Relaxed structures: NaCrSe2

Biaxial strain was applied to NaCrSe2 in the (0001) plane. Positive strain is tensile. The atoms and the rest of the lattice relaxed, so that the only stress is the imposed one.

NaCrSe2 (R-3m), spin-polarized, relaxed in PW91 (SIESTA):
{"group": "R-3m", "cell": {"a": 3.791, "c": 20.571}, "sites": [["Cr", "3a", 0, 0, 0], ["Na", "3b", 0, 0, 0.5], ["Se", "6c", 0, 0, 0.2664]]}

NaCrSe2 (R-3m), +1% biaxial strain in the (0001) plane, spin-polarized, relaxed in r2SCAN (VASP):
{"group": "R-3m", "cell": {"a": 3.796, "c": 20.114}, "sites": [["Cr", "3a", 0, 0, 0], ["Na", "3b", 0, 0, 0.5], ["Se", "6c", 0, 0, 0.2659]]}

NaCrSe2 (R-3m), +1% biaxial strain in the (0001) plane, spin-polarized, relaxed in LDA (VASP):
{"group": "R-3m", "cell": {"a": 3.708, "c": 19.728}, "sites": [["Cr", "3a", 0, 0, 0], ["Na", "3b", 0, 0, 0.5], ["Se", "6c", 0, 0, 0.2668]]}

NaCrSe2 (R-3m), +1% biaxial strain in the (0001) plane, spin-polarized, relaxed in PW91 (SIESTA):
{"group": "R-3m", "cell": {"a": 3.829, "c": 20.417}, "sites": [["Cr", "3a", 0, 0, 0], ["Na", "3b", 0, 0, 0.5], ["Se", "6c", 0, 0, 0.2665]]}

NaCrSe2 (R-3m), +2% biaxial strain in the (0001) plane, spin-polarized, relaxed in r2SCAN (VASP):
{"group": "R-3m", "cell": {"a": 3.833, "c": 19.953}, "sites": [["Cr", "3a", 0, 0, 0], ["Na", "3b", 0, 0, 0.5], ["Se", "6c", 0, 0, 0.266]]}

NaCrSe2 (R-3m), +2% biaxial strain in the (0001) plane, spin-polarized, relaxed in LDA (VASP):
{"group": "R-3m", "cell": {"a": 3.745, "c": 19.554}, "sites": [["Cr", "3a", 0, 0, 0], ["Na", "3b", 0, 0, 0.5], ["Se", "6c", 0, 0, 0.2669]]}

NaCrSe2 (R-3m), +2% biaxial strain in the (0001) plane, spin-polarized, relaxed in PW91 (SIESTA):
{"group": "R-3m", "cell": {"a": 3.867, "c": 20.271}, "sites": [["Cr", "3a", 0, 0, 0], ["Na", "3b", 0, 0, 0.5], ["Se", "6c", 0, 0, 0.2667]]}

NaCrSe2 (R-3m), +3% biaxial strain in the (0001) plane, spin-polarized, relaxed in r2SCAN (VASP):
{"group": "R-3m", "cell": {"a": 3.871, "c": 19.816}, "sites": [["Cr", "3a", 0, 0, 0], ["Na", "3b", 0, 0, 0.5], ["Se", "6c", 0, 0, 0.2661]]}

NaCrSe2 (R-3m), +3% biaxial strain in the (0001) plane, spin-polarized, relaxed in LDA (VASP):
{"group": "R-3m", "cell": {"a": 3.782, "c": 19.381}, "sites": [["Cr", "3a", 0, 0, 0], ["Na", "3b", 0, 0, 0.5], ["Se", "6c", 0, 0, 0.2671]]}

NaCrSe2 (R-3m), +3% biaxial strain in the (0001) plane, spin-polarized, relaxed in PW91 (SIESTA):
{"group": "R-3m", "cell": {"a": 3.905, "c": 20.115}, "sites": [["Cr", "3a", 0, 0, 0], ["Na", "3b", 0, 0, 0.5], ["Se", "6c", 0, 0, 0.2669]]}

NaCrSe2 (R-3m), +3% biaxial strain in the (0001) plane, other dimensions held, spin-polarized, relaxed in r2SCAN (VASP):
{"group": "R-3m", "cell": {"a": 3.871, "c": 20.247}, "sites": [["Cr", "3a", 0, 0, 0], ["Na", "3b", 0, 0, 0.5], ["Se", "6c", 0, 0, 0.267]]}

NaCrSe2 (R-3m), +3% biaxial strain in the (0001) plane, other dimensions held, spin-polarized, relaxed in LDA (VASP):
{"group": "R-3m", "cell": {"a": 3.782, "c": 19.903}, "sites": [["Cr", "3a", 0, 0, 0], ["Na", "3b", 0, 0, 0.5], ["Se", "6c", 0, 0, 0.2682]]}

NaCrSe2 (R-3m), +3% biaxial strain in the (0001) plane, other dimensions held, spin-polarized, relaxed in PW91 (SIESTA):
{"group": "R-3m", "cell": {"a": 3.905, "c": 20.572}, "sites": [["Cr", "3a", 0, 0, 0], ["Na", "3b", 0, 0, 0.5], ["Se", "6c", 0, 0, 0.2678]]}
